Relaxed structures: Ti2InN

In Ti2InN, one Ti atom in 16 was replaced by Mg, Fe or Pt. All runs used one cell of 32 atoms, in which the atoms and the lattice relaxed.

Ti2InN (P63/mmc), relaxed in r2SCAN+rVV10:
{"group": "P6_3/mmc", "cell": {"a": 3.061, "c": 13.982}, "sites": [["In", "2c", "1/3", "2/3", 0.25], ["N", "2a", 0, 0, 0], ["Ti", "4f", "1/3", "2/3", 0.5799]]}

Mg substituting for Ti in Ti2InN (P63/mmc), 1 in 16, relaxed in r2SCAN:
{"group": "P3m1", "cell": {"a": 6.183, "c": 13.947}, "sites": [["In", "1a", 0, 0, 0.2504], ["In", "1c", "2/3", "1/3", 0.7487], ["In", "3d", 0.0005, 0.5003, 0.2496], ["In", "3d", 0.1683, 0.3365, 0.7515], ["Mg", "1a", 0, 0, 0.5859], ["N", "1b", "1/3", "2/3", 0.0006], ["N", "1b", "1/3", "2/3", 0.501], ["N", "3d", 0.3334, 0.1667, 0], ["N", "3d", 0.3372, 0.1686, 0.4985], ["Ti", "1a", 0, 0, 0.9219], ["Ti", "1c", "2/3", "1/3", 0.0789], ["Ti", "1c", "2/3", "1/3", 0.4187], ["Ti", "3d", 0.1666, 0.3332, 0.0789], ["Ti", "3d", 0.167, 0.334, 0.4215], ["Ti", "3d", 0.5001, 0.0002, 0.9219], ["Ti", "3d", 0.5007, 0.0015, 0.5761]]}

Mg substituting for Ti in Ti2InN (P63/mmc), 1 in 16, relaxed in PBEsol:
{"group": "P3m1", "cell": {"a": 6.149, "c": 13.829}, "sites": [["In", "1a", 0, 0, 0.2502], ["In", "1c", "2/3", "1/3", 0.7488], ["In", "3d", 0.0005, 0.5002, 0.2494], ["In", "3d", 0.1686, 0.3371, 0.752], ["Mg", "1a", 0, 0, 0.5867], ["N", "1b", "1/3", "2/3", 0.0006], ["N", "1b", "1/3", "2/3", 0.5006], ["N", "3d", 0.3334, 0.1667, 0.0002], ["N", "3d", 0.3373, 0.1686, 0.498], ["Ti", "1a", 0, 0, 0.9226], ["Ti", "1c", "2/3", "1/3", 0.0784], ["Ti", "1c", "2/3", "1/3", 0.4186], ["Ti", "3d", 0.1666, 0.3332, 0.0784], ["Ti", "3d", 0.1669, 0.3339, 0.4216], ["Ti", "3d", 0.5002, 0.0003, 0.9226], ["Ti", "3d", 0.5007, 0.0015, 0.5757]]}

Mg substituting for Ti in Ti2InN (P63/mmc), 1 in 16, relaxed in r2SCAN+rVV10:
{"group": "P3m1", "cell": {"a": 6.16, "c": 13.92}, "sites": [["In", "1a", 0, 0, 0.2505], ["In", "1c", "2/3", "1/3", 0.7487], ["In", "3d", 0.0005, 0.5003, 0.2497], ["In", "3d", 0.1682, 0.3364, 0.7513], ["Mg", "1a", 0, 0, 0.586], ["N", "1b", "1/3", "2/3", 0.0006], ["N", "1b", "1/3", "2/3", 0.501], ["N", "3d", 0.3334, 0.1667, 0], ["N", "3d", 0.337, 0.1685, 0.4986], ["Ti", "1a", 0, 0, 0.9213], ["Ti", "1c", "2/3", "1/3", 0.0796], ["Ti", "1c", "2/3", "1/3", 0.4184], ["Ti", "3d", 0.1666, 0.3332, 0.0794], ["Ti", "3d", 0.1669, 0.3339, 0.4212], ["Ti", "3d", 0.5001, 0.0002, 0.9213], ["Ti", "3d", 0.5007, 0.0014, 0.5764]]}

Mg substituting for Ti in Ti2InN (P63/mmc), 1 in 16, relaxed in HSE06:
{"group": "P3m1", "cell": {"a": 6.167, "c": 13.866}, "sites": [["In", "1a", 0, 0, 0.2503], ["In", "1c", "2/3", "1/3", 0.7488], ["In", "3d", 0.0005, 0.5003, 0.2491], ["In", "3d", 0.1683, 0.3365, 0.7522], ["Mg", "1a", 0, 0, 0.5863], ["N", "1b", "1/3", "2/3", 0.0005], ["N", "1b", "1/3", "2/3", 0.5012], ["N", "3d", 0.3333, 0.1667, 0], ["N", "3d", 0.3384, 0.1692, 0.4981], ["Ti", "1a", 0, 0, 0.9231], ["Ti", "1c", "2/3", "1/3", 0.0777], ["Ti", "1c", "2/3", "1/3", 0.4187], ["Ti", "3d", 0.1666, 0.3332, 0.0775], ["Ti", "3d", 0.1673, 0.3346, 0.4219], ["Ti", "3d", 0.5002, 0.0005, 0.9232], ["Ti", "3d", 0.5005, 0.001, 0.5756]]}

Fe substituting for Ti in Ti2InN (P63/mmc), 1 in 16, spin-polarized, relaxed in r2SCAN:
{"group": "P3m1", "cell": {"a": 6.167, "c": 13.898}, "sites": [["Fe", "1a", 0, 0, 0.5784], ["In", "1a", 0, 0, 0.2515], ["In", "1c", "2/3", "1/3", 0.7495], ["In", "3d", 0.0018, 0.5009, 0.2509], ["In", "3d", 0.1651, 0.3303, 0.7478], ["N", "1b", "1/3", "2/3", 0.0002], ["N", "1b", "1/3", "2/3", 0.5021], ["N", "3d", 0.3338, 0.1669, 0.9996], ["N", "3d", 0.3435, 0.1718, 0.4991], ["Ti", "1a", 0, 0, 0.9205], ["Ti", "1c", "2/3", "1/3", 0.0797], ["Ti", "1c", "2/3", "1/3", 0.4189], ["Ti", "3d", 0.0002, 0.5001, 0.92], ["Ti", "3d", 0.1647, 0.3294, 0.4248], ["Ti", "3d", 0.1666, 0.3333, 0.0793], ["Ti", "3d", 0.5005, 0.0009, 0.5783]]}

Fe substituting for Ti in Ti2InN (P63/mmc), 1 in 16, spin-polarized, relaxed in PBEsol:
{"group": "P3m1", "cell": {"a": 6.118, "c": 13.778}, "sites": [["Fe", "1a", 0, 0, 0.5747], ["In", "1a", 0, 0, 0.2514], ["In", "1c", "2/3", "1/3", 0.7498], ["In", "3d", 0.0016, 0.5008, 0.251], ["In", "3d", 0.1646, 0.3291, 0.7473], ["N", "1b", "1/3", "2/3", 0.0001], ["N", "1b", "1/3", "2/3", 0.5018], ["N", "3d", 0.3339, 0.167, 0.9996], ["N", "3d", 0.3407, 0.1704, 0.4999], ["Ti", "1a", 0, 0, 0.9211], ["Ti", "1c", "2/3", "1/3", 0.0792], ["Ti", "1c", "2/3", "1/3", 0.4198], ["Ti", "3d", 0.0002, 0.5001, 0.9202], ["Ti", "3d", 0.165, 0.3299, 0.4248], ["Ti", "3d", 0.1667, 0.3333, 0.0789], ["Ti", "3d", 0.5003, 0.0007, 0.579]]}

Fe substituting for Ti in Ti2InN (P63/mmc), 1 in 16, spin-polarized, relaxed in r2SCAN+rVV10:
{"group": "P3m1", "cell": {"a": 6.142, "c": 13.867}, "sites": [["Fe", "1a", 0, 0, 0.5796], ["In", "1a", 0, 0, 0.2514], ["In", "1c", "2/3", "1/3", 0.7495], ["In", "3d", 0.0017, 0.5009, 0.2509], ["In", "3d", 0.1652, 0.3303, 0.7478], ["N", "1b", "1/3", "2/3", 0.0002], ["N", "1b", "1/3", "2/3", 0.5019], ["N", "3d", 0.3338, 0.1669, 0.9996], ["N", "3d", 0.3426, 0.1713, 0.4991], ["Ti", "1a", 0, 0, 0.9201], ["Ti", "1c", "2/3", "1/3", 0.08], ["Ti", "1c", "2/3", "1/3", 0.4188], ["Ti", "3d", 0.0002, 0.5001, 0.9196], ["Ti", "3d", 0.1648, 0.3296, 0.4241], ["Ti", "3d", 0.1666, 0.3333, 0.0797], ["Ti", "3d", 0.5004, 0.0009, 0.5787]]}

Fe substituting for Ti in Ti2InN (P63/mmc), 1 in 16, spin-polarized, relaxed in HSE06:
{"group": "P3m1", "cell": {"a": 6.141, "c": 13.874}, "sites": [["Fe", "1a", 0, 0, 0.579], ["In", "1a", 0, 0, 0.2518], ["In", "1c", "2/3", "1/3", 0.7492], ["In", "3d", 0.0019, 0.501, 0.2508], ["In", "3d", 0.1657, 0.3314, 0.7484], ["N", "1b", "1/3", "2/3", 0.0005], ["N", "1b", "1/3", "2/3", 0.5027], ["N", "3d", 0.3337, 0.1669, 0.9997], ["N", "3d", 0.3469, 0.1735, 0.498], ["Ti", "1a", 0, 0, 0.9207], ["Ti", "1c", "2/3", "1/3", 0.0797], ["Ti", "1c", "2/3", "1/3", 0.4183], ["Ti", "3d", 0.0002, 0.5001, 0.9205], ["Ti", "3d", 0.1648, 0.3297, 0.4255], ["Ti", "3d", 0.1666, 0.3332, 0.0792], ["Ti", "3d", 0.5005, 0.0011, 0.5772]]}

Pt substituting for Ti in Ti2InN (P63/mmc), 1 in 16, relaxed in r2SCAN:
{"group": "P3m1", "cell": {"a": 6.17, "c": 14.066}, "sites": [["In", "1a", 0, 0, 0.2496], ["In", "1c", "2/3", "1/3", 0.749], ["In", "3d", 0.004, 0.502, 0.2482], ["In", "3d", 0.1714, 0.3428, 0.7541], ["N", "1b", "1/3", "2/3", 0.0004], ["N", "1b", "1/3", "2/3", 0.4999], ["N", "3d", 0.3342, 0.1671, 0.0009], ["N", "3d", 0.3567, 0.1783, 0.4887], ["Pt", "1a", 0, 0, 0.6187], ["Ti", "1a", 0, 0, 0.9245], ["Ti", "1c", "2/3", "1/3", 0.0792], ["Ti", "1c", "2/3", "1/3", 0.4105], ["Ti", "3d", 0.1634, 0.3269, 0.4227], ["Ti", "3d", 0.1669, 0.3337, 0.0786], ["Ti", "3d", 0.5007, 0.0015, 0.9223], ["Ti", "3d", 0.5025, 0.005, 0.5739]]}

Pt substituting for Ti in Ti2InN (P63/mmc), 1 in 16, relaxed in PBEsol:
{"group": "P3m1", "cell": {"a": 6.134, "c": 13.919}, "sites": [["In", "1a", 0, 0, 0.2498], ["In", "1c", "2/3", "1/3", 0.7492], ["In", "3d", 0.0041, 0.502, 0.2483], ["In", "3d", 0.1708, 0.3415, 0.7537], ["N", "1b", "1/3", "2/3", 0.0003], ["N", "1b", "1/3", "2/3", 0.5002], ["N", "3d", 0.3342, 0.1671, 0.0008], ["N", "3d", 0.3559, 0.1779, 0.4897], ["Pt", "1a", 0, 0, 0.6143], ["Ti", "1a", 0, 0, 0.9242], ["Ti", "1c", "2/3", "1/3", 0.0789], ["Ti", "1c", "2/3", "1/3", 0.411], ["Ti", "3d", 0.1638, 0.3275, 0.4233], ["Ti", "3d", 0.1668, 0.3336, 0.0781], ["Ti", "3d", 0.5007, 0.0013, 0.9225], ["Ti", "3d", 0.5023, 0.0046, 0.5744]]}

Pt substituting for Ti in Ti2InN (P63/mmc), 1 in 16, relaxed in r2SCAN+rVV10:
{"group": "P3m1", "cell": {"a": 6.145, "c": 14.035}, "sites": [["In", "1a", 0, 0, 0.2498], ["In", "1c", "2/3", "1/3", 0.7489], ["In", "3d", 0.004, 0.502, 0.2484], ["In", "3d", 0.1713, 0.3425, 0.7538], ["N", "1b", "1/3", "2/3", 0.0005], ["N", "1b", "1/3", "2/3", 0.4999], ["N", "3d", 0.3342, 0.1671, 0.0008], ["N", "3d", 0.3561, 0.178, 0.489], ["Pt", "1a", 0, 0, 0.6177], ["Ti", "1a", 0, 0, 0.9236], ["Ti", "1c", "2/3", "1/3", 0.0799], ["Ti", "1c", "2/3", "1/3", 0.4106], ["Ti", "3d", 0.1636, 0.3271, 0.4225], ["Ti", "3d", 0.1669, 0.3337, 0.0792], ["Ti", "3d", 0.5007, 0.0015, 0.9216], ["Ti", "3d", 0.5023, 0.0047, 0.5745]]}

Pt substituting for Ti in Ti2InN (P63/mmc), 1 in 16, relaxed in HSE06:
{"group": "P3m1", "cell": {"a": 6.153, "c": 13.992}, "sites": [["In", "1a", 0, 0, 0.2495], ["In", "1c", "2/3", "1/3", 0.7493], ["In", "3d", 0.0041, 0.502, 0.2478], ["In", "3d", 0.1712, 0.3424, 0.7544], ["N", "1b", "1/3", "2/3", 0.0005], ["N", "1b", "1/3", "2/3", 0.5001], ["N", "3d", 0.3341, 0.1671, 0.001], ["N", "3d", 0.3581, 0.1791, 0.4885], ["Pt", "1a", 0, 0, 0.6181], ["Ti", "1a", 0, 0, 0.9257], ["Ti", "1c", "2/3", "1/3", 0.0781], ["Ti", "1c", "2/3", "1/3", 0.4103], ["Ti", "3d", 0.1634, 0.3269, 0.4233], ["Ti", "3d", 0.1668, 0.3335, 0.0774], ["Ti", "3d", 0.5006, 0.0011, 0.9237], ["Ti", "3d", 0.5024, 0.0049, 0.5734]]}
